Relaxed structures: MgAl2Se4

In MgAl2Se4, one Se atom in 20 was replaced by P, Br or Sb. All runs used one cell of 35 atoms, in which the atoms and the lattice relaxed.

MgAl2Se4 (I-42m), relaxed in PBE0:
{"group": "I-42m", "cell": {"a": 5.456, "c": 11.906}, "sites": [["Al", "4d", 0, 0.5, 0.25], ["Mg", "2a", 0, 0, 0], ["Se", "8i", 0.2332, 0.2332, 0.6292]]}

P substituting for Se in MgAl2Se4 (I-42m), 1 in 20, spin-polarized, relaxed in r2SCAN:
35
Lattice="-8.194 -2.7542 -5.9711 2.6945 -8.1697 5.9793 -2.6745 8.1509 5.944" pbc="T T T"
Al -5.465 -2.764 -2.995
Al -8.19 -0.011 -2.979
Se -3.91 -1.576 -1.557
Se -6.937 -3.989 -1.527
Se -6.871 1.385 -1.517
Mg -5.469 -5.456 0.002
Mg -5.394 -0.095 -0.016
Mg -10.849 5.396 -0.013
Se -6.894 -1.495 1.523
Se -9.439 1.412 1.546
Se -3.993 1.425 1.494
Se -6.921 3.951 1.465
Se -4.042 -9.462 1.57
Se -3.989 -4.033 1.55
Se -1.446 -1.448 1.553
Al -5.459 2.715 2.933
Al -2.747 -5.477 3.026
Al -5.448 -2.75 2.981
Al -0.013 -2.714 3.018
Al -8.169 -0.05 2.974
Al -2.743 0.007 2.976
P -4.052 4.043 4.274
Se 1.251 -6.734 4.442
Se -6.724 -4.214 4.399
Se -1.286 -4.182 4.447
Se -4.184 -1.281 4.415
Se -6.72 1.247 4.386
Se -1.345 1.342 4.424
Mg -2.745 -2.727 5.972
Mg -2.794 2.769 6.049
Se 1.279 -4.169 7.495
Se -1.249 -1.26 7.45
Se -4.172 1.21 7.533
Al -0.019 -2.715 8.93
Al -2.679 -0.045 8.939

P substituting for Se in MgAl2Se4 (I-42m), 1 in 20, spin-polarized, relaxed in PBEsol:
35
Lattice="-8.1316 -2.7503 -5.9096 2.6547 -8.1001 5.9173 -2.6344 8.0816 5.8823" pbc="T T T"
Al -5.419 -2.773 -2.98
Al -8.124 -0.03 -2.934
Se -6.922 -3.924 -1.482
Se -3.796 -1.649 -1.54
Se -6.814 1.362 -1.455
Mg -5.441 -5.42 0.012
Mg -5.299 -0.14 -0.005
Mg -10.736 5.317 -0.007
Se -6.901 3.858 1.386
Se -3.997 -9.364 1.528
Se -3.922 -3.986 1.512
Se -6.859 -1.536 1.473
Se -1.476 -1.463 1.517
Se -9.338 1.413 1.494
Se -3.919 1.447 1.451
Al -8.098 -0.067 2.935
Al -5.412 2.705 2.9
Al -2.727 -5.451 3.007
Al -5.404 -2.749 2.959
Al -0.021 -2.689 2.993
Al -2.724 0.013 2.96
P -4.128 4.114 4.27
Se 1.204 -6.66 4.417
Se -6.642 -4.249 4.378
Se -1.244 -4.188 4.437
Se -4.192 -1.246 4.405
Se -6.635 1.204 4.358
Se -1.323 1.323 4.431
Mg -2.729 -2.712 5.915
Mg -2.828 2.794 5.978
Se -1.184 -1.217 7.309
Se 1.228 -4.17 7.394
Se -4.164 1.153 7.422
Al -0.046 -2.7 8.84
Al -2.627 -0.056 8.823

P substituting for Se in MgAl2Se4 (I-42m), 1 in 20, spin-polarized, relaxed in PBE0:
35
Lattice="-8.1859 -2.7506 -5.9894 2.6933 -8.164 5.9978 -2.6738 8.1452 5.9626" pbc="T T T"
Al -5.46 -2.76 -3.002
Al -8.184 -0.009 -2.987
Se -3.906 -1.574 -1.564
Se -6.928 -3.986 -1.534
Se -6.867 1.388 -1.526
Mg -5.463 -5.453 0.002
Mg -5.39 -0.095 -0.019
Mg -10.841 5.396 -0.012
Se -6.888 -1.493 1.532
Se -3.991 1.424 1.502
Se -6.917 3.951 1.474
Se -4.037 -9.453 1.581
Se -3.985 -4.028 1.559
Se -1.445 -1.446 1.562
Se -9.431 1.414 1.556
Al -5.459 2.711 2.938
Al -2.745 -5.471 3.036
Al -5.442 -2.745 2.989
Al -0.013 -2.711 3.027
Al -8.162 -0.049 2.984
Al -2.74 0.008 2.985
P -4.039 4.03 4.278
Se -6.718 -4.207 4.409
Se -4.181 -1.279 4.424
Se -6.714 1.246 4.395
Se -1.342 1.339 4.433
Se 1.249 -6.729 4.452
Se -1.285 -4.178 4.456
Mg -2.743 -2.724 5.99
Mg -2.789 2.763 6.07
Se 1.278 -4.165 7.523
Se -1.249 -1.257 7.48
Se -4.17 1.21 7.561
Al -0.016 -2.708 8.955
Al -2.679 -0.044 8.97

P substituting for Se in MgAl2Se4 (I-42m), 1 in 20, spin-polarized, relaxed in HSE06:
35
Lattice="-8.1897 -2.7522 -5.9947 2.6941 -8.1673 6.003 -2.6748 8.1487 5.9681" pbc="T T T"
Al -5.462 -2.762 -3.004
Al -8.187 -0.009 -2.99
Se -3.909 -1.574 -1.567
Se -6.931 -3.989 -1.537
Se -6.869 1.387 -1.529
Mg -5.466 -5.455 0.002
Mg -5.393 -0.095 -0.018
Mg -10.845 5.398 -0.012
Se -6.891 -1.493 1.534
Se -3.994 1.423 1.504
Se -6.918 3.953 1.478
Se -4.04 -9.458 1.583
Se -3.988 -4.031 1.562
Se -1.445 -1.446 1.564
Se -9.436 1.413 1.559
Al -5.46 2.712 2.942
Al -2.746 -5.473 3.038
Al -5.445 -2.747 2.992
Al -0.013 -2.712 3.03
Al -8.166 -0.049 2.987
Al -2.741 0.008 2.987
P -4.04 4.03 4.283
Se -6.722 -4.208 4.412
Se -4.182 -1.28 4.427
Se -6.718 1.248 4.398
Se -1.345 1.342 4.434
Se 1.251 -6.732 4.455
Se -1.287 -4.179 4.459
Mg -2.744 -2.726 5.995
Mg -2.79 2.765 6.076
Se 1.28 -4.165 7.53
Se -1.251 -1.26 7.488
Se -4.171 1.212 7.569
Al -0.016 -2.71 8.964
Al -2.68 -0.044 8.978

Br substituting for Se in MgAl2Se4 (I-42m), 1 in 20, relaxed in r2SCAN:
35
Lattice="-8.3068 -2.8885 -5.8748 2.6341 -8.2492 5.8693 -2.6439 8.2599 5.8888" pbc="T T T"
Al -5.597 -2.877 -2.925
Al -8.247 -0.065 -2.919
Se -7.074 -4.181 -1.523
Se -4.09 -1.607 -1.52
Se -6.934 1.391 -1.506
Mg -5.654 -11.11 -0.002
Mg -5.589 -5.601 0.01
Mg -5.496 -0.094 0.014
Se -4.197 -9.632 1.512
Se -4.078 -4.1 1.476
Se -6.988 -1.576 1.496
Se -1.47 -1.46 1.484
Se -9.572 1.307 1.504
Se -4.063 1.431 1.519
Se -6.951 3.944 1.52
Al -2.838 -5.552 2.943
Al -0.06 -2.77 2.937
Al -5.451 -2.74 2.945
Al -2.715 0.011 2.94
Al -8.372 -0.219 2.953
Al -5.672 2.497 2.974
Se 1.096 -6.878 4.347
Se -1.347 -4.26 4.345
Se -1.259 1.345 4.344
Br -4.095 4.162 4.274
Se -6.699 -4.195 4.4
Se -4.152 -1.282 4.368
Se -6.925 1.037 4.402
Mg -2.788 -2.833 5.91
Mg -2.721 2.673 5.954
Se 1.223 -4.138 7.41
Se -1.332 -1.291 7.377
Se -4.257 1.222 7.377
Al 0.136 -2.53 8.838
Al -2.829 -0.09 8.832

Br substituting for Se in MgAl2Se4 (I-42m), 1 in 20, relaxed in PBEsol:
35
Lattice="-8.2489 -2.8564 -5.8022 2.6303 -8.1999 5.7971 -2.6436 8.212 5.82" pbc="T T T"
Al -5.557 -2.845 -2.887
Al -8.195 -0.049 -2.883
Se -7.056 -4.105 -1.468
Se -4.021 -1.628 -1.467
Se -6.924 1.421 -1.446
Mg -5.603 -11.032 0.003
Mg -5.544 -5.546 0.015
Mg -5.458 -0.095 0.016
Se -4.015 -4.033 1.439
Se -1.499 -1.483 1.438
Se -4.119 -9.528 1.462
Se -6.976 -1.59 1.457
Se -9.476 1.356 1.464
Se -4.002 1.466 1.461
Se -6.957 3.905 1.46
Al -2.813 -5.509 2.916
Al -5.423 -2.72 2.92
Al -0.058 -2.749 2.904
Al -8.309 -0.191 2.922
Al -2.702 0.015 2.906
Al -5.639 2.494 2.906
Br -4.112 4.131 4.229
Se 1.077 -6.793 4.328
Se -1.298 -4.26 4.332
Se -1.22 1.305 4.325
Se -6.636 -4.208 4.385
Se -4.167 -1.231 4.352
Se -6.832 1.037 4.383
Mg -2.771 -2.802 5.834
Mg -2.7 2.651 5.904
Se 1.183 -4.152 7.282
Se -1.298 -1.235 7.251
Se -4.275 1.19 7.268
Al 0.132 -2.518 8.71
Al -2.813 -0.079 8.731

Br substituting for Se in MgAl2Se4 (I-42m), 1 in 20, relaxed in HSE06:
35
Lattice="-8.305 -2.8841 -5.9088 2.6347 -8.237 5.9018 -2.6453 8.2497 5.9246" pbc="T T T"
Al -5.596 -2.873 -2.943
Al -8.245 -0.065 -2.936
Se -7.071 -4.174 -1.539
Se -4.092 -1.606 -1.535
Se -6.934 1.387 -1.52
Mg -5.655 -11.095 0
Mg -5.583 -5.586 0.006
Mg -5.498 -0.096 0.013
Se -4.197 -9.619 1.524
Se -4.082 -4.093 1.497
Se -6.987 -1.569 1.517
Se -1.47 -1.456 1.505
Se -9.571 1.305 1.527
Se -4.063 1.426 1.529
Se -6.95 3.943 1.532
Al -2.838 -5.543 2.962
Al -0.061 -2.767 2.957
Al -5.457 -2.738 2.966
Al -8.367 -0.214 2.978
Al -2.72 0.011 2.959
Al -5.667 2.498 2.984
Br -4.069 4.164 4.285
Se 1.1 -6.869 4.367
Se -1.349 -4.254 4.366
Se -6.712 -4.197 4.417
Se -4.158 -1.28 4.388
Se -6.916 1.047 4.422
Se -1.264 1.344 4.362
Mg -2.79 -2.826 5.938
Mg -2.714 2.667 5.996
Se -1.339 -1.287 7.425
Se -4.255 1.224 7.431
Se 1.23 -4.13 7.45
Al 0.137 -2.526 8.871
Al -2.83 -0.088 8.888

Sb substituting for Se in MgAl2Se4 (I-42m), 1 in 20, spin-polarized, relaxed in r2SCAN:
35
Lattice="-8.2675 -2.7806 -6.0134 2.697 -8.218 6.0377 -2.6498 8.1681 5.9464" pbc="T T T"
Al -5.55 -2.802 -3.044
Al -8.245 0.001 -3.035
Se -6.987 -4.052 -1.559
Se -4.013 -1.589 -1.592
Se -6.922 1.389 -1.563
Mg -10.891 5.38 -0.059
Mg -5.502 -5.499 -0.01
Mg -5.463 -0.092 -0.031
Se -6.984 3.941 1.4
Se -6.918 -1.534 1.523
Se -4.026 1.402 1.48
Se -4.109 -9.53 1.58
Se -4.011 -4.077 1.556
Se -1.428 -1.463 1.563
Se -9.457 1.342 1.57
Al -5.574 2.642 2.889
Al -2.778 -5.517 3.048
Al -0.014 -2.75 3.039
Al -5.432 -2.743 2.981
Al -8.229 -0.141 3.004
Al -2.736 0.005 2.966
Se -6.712 -4.197 4.385
Se -4.156 -1.288 4.418
Se -6.778 1.161 4.384
Se -1.303 1.335 4.387
Se 1.22 -6.823 4.494
Se -1.306 -4.219 4.46
Sb -4.173 4.173 4.498
Mg -2.757 -2.767 6.008
Mg -2.659 2.605 6.188
Se 1.306 -4.171 7.533
Se -1.256 -1.249 7.452
Se -4.186 1.141 7.591
Al 0.061 -2.638 8.94
Al -2.695 -0.108 8.992

Sb substituting for Se in MgAl2Se4 (I-42m), 1 in 20, spin-polarized, relaxed in PBEsol:
35
Lattice="-8.2117 -2.769 -5.9445 2.6704 -8.1565 5.9677 -2.6261 8.1093 5.8816" pbc="T T T"
Al -5.516 -2.8 -3.023
Al -8.189 -0.006 -2.996
Se -3.942 -1.626 -1.563
Se -6.976 -3.993 -1.512
Se -6.89 1.393 -1.508
Mg -10.81 5.321 -0.055
Mg -5.47 -5.465 -0.006
Mg -5.405 -0.102 -0.014
Se -6.97 3.866 1.34
Se -3.961 1.434 1.442
Se -4.061 -9.436 1.528
Se -3.951 -4.023 1.511
Se -6.897 -1.566 1.477
Se -1.459 -1.484 1.519
Se -9.361 1.358 1.521
Al -2.718 0.01 2.942
Al -5.531 2.637 2.866
Al -2.758 -5.484 3.016
Al -5.395 -2.733 2.956
Al -0.018 -2.731 3.006
Al -8.171 -0.147 2.969
Se -6.637 -4.219 4.365
Se -1.263 -4.225 4.442
Se -4.161 -1.25 4.405
Se -6.697 1.121 4.362
Se -1.261 1.299 4.379
Se 1.176 -6.748 4.466
Sb -4.225 4.225 4.499
Mg -2.74 -2.752 5.945
Mg -2.663 2.606 6.113
Se -1.206 -1.205 7.318
Se 1.255 -4.172 7.421
Se -4.192 1.095 7.47
Al 0.041 -2.623 8.843
Al -2.662 -0.109 8.873

Sb substituting for Se in MgAl2Se4 (I-42m), 1 in 20, spin-polarized, relaxed in PBE0:
35
Lattice="-8.2599 -2.7773 -6.0326 2.6944 -8.21 6.0581 -2.6447 8.1578 5.962" pbc="T T T"
Al -5.545 -2.799 -3.052
Al -8.237 0.002 -3.043
Se -6.981 -4.048 -1.568
Se -4.005 -1.592 -1.601
Se -6.914 1.388 -1.572
Mg -10.877 5.375 -0.061
Mg -5.497 -5.494 -0.01
Mg -5.456 -0.094 -0.033
Se -6.977 3.935 1.406
Se -6.909 -1.535 1.529
Se -4.023 1.4 1.488
Se -4.105 -9.52 1.592
Se -4.003 -4.074 1.562
Se -1.426 -1.463 1.569
Se -9.445 1.34 1.576
Al -5.571 2.637 2.896
Al -5.424 -2.741 2.987
Al -0.013 -2.747 3.048
Al -8.22 -0.144 3.01
Al -2.732 0.004 2.973
Al -2.775 -5.512 3.057
Se -6.702 -4.192 4.394
Se -4.15 -1.289 4.425
Se -6.769 1.157 4.39
Se -1.303 1.334 4.395
Se 1.218 -6.816 4.505
Se -1.303 -4.215 4.468
Sb -4.168 4.167 4.502
Mg -2.753 -2.765 6.026
Mg -2.658 2.602 6.209
Se -1.252 -1.249 7.479
Se 1.305 -4.165 7.564
Se -4.18 1.135 7.617
Al 0.063 -2.632 8.969
Al -2.69 -0.111 9.02

Sb substituting for Se in MgAl2Se4 (I-42m), 1 in 20, spin-polarized, relaxed in HSE06:
35
Lattice="-8.2639 -2.7789 -6.0376 2.6954 -8.2137 6.0632 -2.6454 8.1614 5.9667" pbc="T T T"
Al -5.547 -2.801 -3.055
Al -8.241 0.002 -3.046
Se -6.983 -4.051 -1.57
Se -4.007 -1.593 -1.604
Se -6.915 1.387 -1.575
Mg -10.882 5.377 -0.062
Mg -5.5 -5.497 -0.01
Mg -5.458 -0.094 -0.033
Se -6.979 3.937 1.407
Se -6.911 -1.535 1.531
Se -4.026 1.399 1.49
Se -4.109 -9.526 1.595
Se -4.006 -4.077 1.564
Se -1.425 -1.463 1.572
Se -9.45 1.339 1.578
Al -5.573 2.639 2.899
Al -5.426 -2.743 2.989
Al -8.224 -0.145 3.012
Al -2.734 0.004 2.976
Al -2.776 -5.515 3.06
Al -0.013 -2.748 3.051
Se -6.707 -4.194 4.396
Se -4.151 -1.291 4.428
Se -6.773 1.159 4.393
Se -1.306 1.336 4.398
Se 1.22 -6.82 4.507
Se -1.305 -4.216 4.471
Sb -4.171 4.17 4.506
Mg -2.754 -2.767 6.03
Mg -2.661 2.605 6.213
Se -1.253 -1.251 7.486
Se 1.307 -4.166 7.572
Se -4.18 1.136 7.624
Al 0.063 -2.634 8.977
Al -2.69 -0.112 9.027
